Relaxed structures: CdZnSSe

Films of CdZnSSe with (11-20) faces were cut to different thicknesses. Each has the bulk's composition, and bare surfaces. Indices refer to the conventional cell of the ordered crystal (P3m1). The in-plane lattice was held at the bulk's, and all atoms relaxed.

The (11-20) surface of CdZnSSe (P3m1), 6.1 Å film, relaxed in PBE (VASP):
12
Lattice="6.8352 0 0 0 7.0875 0 0 0 17.0919" pbc="T T F"
Se 4.473 3.726 6.193
S 0.78 1.115 6.549
Cd 3.22 1.538 6.768
Zn 6.668 3.153 6.999
Se 4.467 0.01 8.546
Cd 3.498 4.613 8.546
S 0.832 4.666 8.546
Zn 0.182 7.085 8.546
Zn 6.668 3.153 10.093
Cd 3.22 1.538 10.324
S 0.78 1.115 10.543
Se 4.473 3.726 10.899
